Relaxed structures: Na2MoO4

One point defect at a time was put into Na2MoO4: O vacancy; Na vacancy; Mo vacancy. The perfect cell has 28 atoms. Its lattice was held, and the atoms relaxed.

A neutral O vacancy in Na2MoO4 (Fd-3m), 28-atom cell, relaxed in r2SCAN:
27
Lattice="-3.2058 -3.2058 -4.5336 -3.2058 -3.2058 4.5336 -6.4115 6.4115 0" pbc="T T T"
O -6.434 1.424 -3.477
Na -8.026 3.204 -3.399
O -8.154 -0.011 -1.239
Na -6.465 -1.652 -1.142
Na -6.5 1.666 -1.115
Na -6.417 4.813 -1.124
O -4.677 -3.186 -1.044
O -8.212 3.229 -1.01
O -4.676 3.182 -0.991
Mo -3.25 -3.182 0.015
Mo -3.226 3.181 0.031
O -3.213 -1.722 1.027
O -9.607 1.762 1.014
Na -1.599 0.01 1.124
O -3.24 1.738 1.062
O -6.419 -4.699 1.197
O -6.395 -1.668 1.168
Na -8.026 -0.013 1.15
Na -4.805 0.008 1.206
O -6.401 1.742 1.241
O -6.41 4.636 1.255
Mo -6.153 -3.183 2.068
Mo -6.402 3.189 2.272
O -4.913 -3.192 3.328
O -7.846 3.182 3.297
Na -3.182 -1.617 3.393
O -4.988 -0.017 3.539

A neutral O vacancy in Na2MoO4 (Fd-3m), 28-atom cell, relaxed in PBEsol:
27
Lattice="-3.2126 -3.2126 -4.5432 -3.2126 -3.2126 4.5432 -6.4251 6.4251 0" pbc="T T T"
O -6.447 1.423 -3.484
Na -8.043 3.207 -3.403
O -8.174 -0.012 -1.243
Na -6.475 -1.651 -1.149
Na -6.52 1.67 -1.114
Na -6.431 4.819 -1.124
O -4.69 -3.192 -1.048
O -8.244 3.235 -1.002
O -4.684 3.186 -0.991
Mo -3.271 -3.188 0.024
Mo -3.232 3.187 0.031
O -3.221 -1.723 1.03
O -9.631 1.764 1.02
Na -1.603 0.008 1.128
O -3.243 1.741 1.061
O -6.429 -4.703 1.199
O -6.402 -1.675 1.168
Na -8.043 -0.014 1.154
Na -4.812 0.012 1.202
O -6.414 1.747 1.245
O -6.424 4.643 1.259
Mo -6.151 -3.188 2.06
Mo -6.416 3.195 2.278
O -4.923 -3.197 3.328
O -7.86 3.187 3.304
Na -3.185 -1.618 3.396
O -5.001 -0.015 3.546

A neutral Na vacancy in Na2MoO4 (Fd-3m), 28-atom cell, spin-polarized, relaxed in r2SCAN:
{"group": "P2/m", "cell": {"a": 6.412, "b": 6.412, "c": 9.067, "beta": 90.0}, "sites": [["Mo", "2m", 0.2381, 0, 0.6304], ["Mo", "2n", 0.2446, 0.5, 0.8825], ["Na", "1a", 0, 0, 0], ["Na", "1d", 0.5, 0, 0], ["Na", "1f", 0, 0.5, 0.5], ["Na", "4o", 0.2633, 0.2547, 0.26], ["O", "2m", 0.0131, 0, 0.7438], ["O", "2m", 0.4688, 0, 0.7397], ["O", "2n", 0.0211, 0.5, 0.7662], ["O", "2n", 0.4713, 0.5, 0.7728], ["O", "4o", 0.2342, 0.2227, 0.5162], ["O", "4o", 0.2471, 0.2731, 0.9943]]}

A neutral Na vacancy in Na2MoO4 (Fd-3m), 28-atom cell, spin-polarized, relaxed in PBEsol:
{"group": "P2/m", "cell": {"a": 6.425, "b": 6.425, "c": 9.086, "beta": 90.0}, "sites": [["Mo", "2m", 0.2368, 0, 0.6308], ["Mo", "2n", 0.2445, 0.5, 0.8837], ["Na", "1a", 0, 0, 0], ["Na", "1d", 0.5, 0, 0], ["Na", "1f", 0, 0.5, 0.5], ["Na", "4o", 0.2646, 0.2544, 0.2611], ["O", "2m", 0.0119, 0, 0.7437], ["O", "2m", 0.4673, 0, 0.7402], ["O", "2n", 0.022, 0.5, 0.7667], ["O", "2n", 0.4716, 0.5, 0.7754], ["O", "4o", 0.2337, 0.2221, 0.5168], ["O", "4o", 0.2463, 0.2733, 0.9952]]}

A neutral Mo vacancy in Na2MoO4 (Fd-3m), 28-atom cell, spin-polarized, relaxed in r2SCAN:
{"group": "P-4m2", "cell": {"a": 6.412, "c": 9.067}, "sites": [["Mo", "1b", 0.5, 0.5, 0], ["Mo", "2g", 0, 0.5, 0.7457], ["Na", "4j", 0, 0.2427, 0.1287], ["Na", "4k", 0.2518, 0.5, 0.3806], ["O", "4j", 0, 0.1661, 0.418], ["O", "4j", 0, 0.2773, 0.862], ["O", "4k", 0.2295, 0.5, 0.636], ["O", "4k", 0.2743, 0.5, 0.114]]}

A neutral Mo vacancy in Na2MoO4 (Fd-3m), 28-atom cell, spin-polarized, relaxed in PBEsol:
{"group": "P-4m2", "cell": {"a": 6.425, "c": 9.086}, "sites": [["Mo", "1b", 0.5, 0.5, 0], ["Mo", "2g", 0, 0.5, 0.7459], ["Na", "4j", 0, 0.2429, 0.129], ["Na", "4k", 0.2517, 0.5, 0.3807], ["O", "4j", 0, 0.1641, 0.4186], ["O", "4j", 0, 0.2775, 0.8619], ["O", "4k", 0.2289, 0.5, 0.6361], ["O", "4k", 0.2747, 0.5, 0.1138]]}
